Relaxed structures: BaEu3O4

In BaEu3O4, every Ba atom was replaced by Co, Sr or Cd. Each began in the structure of BaEu3O4, and the atoms and the lattice relaxed within its symmetry.

SrEu3O4 (Pm-3m), held on the lattice of BaEu3O4, spin-polarized, relaxed in PBE:
{"group": "Pm-3m", "cell": {"a": 5.212}, "sites": [["Eu", "3c", 0, 0.5, 0.5], ["O", "1b", 0.5, 0.5, 0.5], ["O", "3d", 0, 0, 0.5], ["Sr", "1a", 0, 0, 0]]}
